Relaxed structures: In2SeS

In In2SeS, a fraction x of the In atoms was replaced by Ga. Every composition used one cell of 8 atoms with 4 of these sites, and the atoms and the lattice relaxed.

In3GaSe2S2 (P3m1), relaxed in PBE+D3(BJ) (GPAW):
{"group": "P3m1", "cell": {"a": 3.875, "c": 16.279}, "sites": [["Ga", "1a", 0, 0, 0.085], ["In", "1a", 0, 0, 0.9237], ["In", "1b", "1/3", "2/3", 0.4137], ["In", "1b", "1/3", "2/3", 0.5841], ["S", "1b", "1/3", "2/3", 0.1446], ["S", "1b", "1/3", "2/3", 0.8511], ["Se", "1a", 0, 0, 0.3297], ["Se", "1a", 0, 0, 0.6681]]}

InGaSeS (P3m1), relaxed in PBE+D3(BJ) (GPAW):
{"group": "P3m1", "cell": {"a": 3.81, "c": 16.109}, "sites": [["Ga", "1a", 0, 0, 0.0847], ["Ga", "1b", "1/3", "2/3", 0.5848], ["In", "1a", 0, 0, 0.9219], ["In", "1b", "1/3", "2/3", 0.4227], ["S", "1b", "1/3", "2/3", 0.1469], ["S", "1b", "1/3", "2/3", 0.8459], ["Se", "1a", 0, 0, 0.3355], ["Se", "1a", 0, 0, 0.6576]]}
